Computed properties of Ti4ZnSiC2 (P-6m2)

The starting structure is that of Cr2AlC (P6_3/mmc), with Al replaced by equal parts of Zn and Si and Cr replaced by Ti in one ordered arrangement.

Method
PBE: plane-wave DFT (VASP), gave the structure
PET-OMat-S: machine-learned potential, relaxed for itself
r2SCAN: meta-GGA DFT (VASP), relaxed for itself
PBEsol: plane-wave DFT (GPAW), relaxed for itself

Computing times, on virtual CPUs of a shared server
Method | k-points | One run
PBE (VASP) | 14×14×3 | not given
PBEsol (GPAW) | 14×14×3 | 2.8 min on 2 CPUs
r2SCAN (VASP) | 14×14×3 | not given
PET-OMat-S | n/a | under 1 s on 1 CPU
One run is the wall time to compute the 8-atom cell from scratch, at fixed geometry with those k-points, plus any analysis of its bands, orbitals and charges, which differs between methods.

The density of states is a broadened average over interpolated bands, and can be 20% or more from the value at the Fermi level itself. The formation energy's elemental references include diamond-cubic C.

Properties
Property | PBE | PET-OMat-S | r2SCAN | PBEsol
Formation energy (eV/atom) | −0.711 | −0.708 | −0.775 | −0.735
Volume per atom (Å³) | 13.43 | 13.42 | 13.30 | 13.01
Bulk modulus (GPa) | n/a | 136 | n/a | n/a
Density of states at E_F (states/eV per atom) | 0.50 | n/a | 0.42 | 0.49

It has no band gap in PBE, and the states at the Fermi level are mainly Ti d.

Stability
At 0 K, PET-OMat-S finds no imaginary vibration in a supercell of 32 atoms.

Structure
data_Ti4ZnSiC2
_symmetry_space_group_name_H-M 'P-6m2'
_symmetry_Int_Tables_number 187
_cell_length_a 3.057
_cell_length_b 3.057
_cell_length_c 13.279
_cell_angle_alpha 90
_cell_angle_beta 90
_cell_angle_gamma 120
loop_
_atom_site_label
_atom_site_fract_x
_atom_site_fract_y
_atom_site_fract_z
C1 0 0 0.2432
Si1 0.6667 0.3333 0
Ti1 0.3333 0.6667 0.154
Ti2 0.6667 0.3333 0.3288
Zn1 0.3333 0.6667 0.5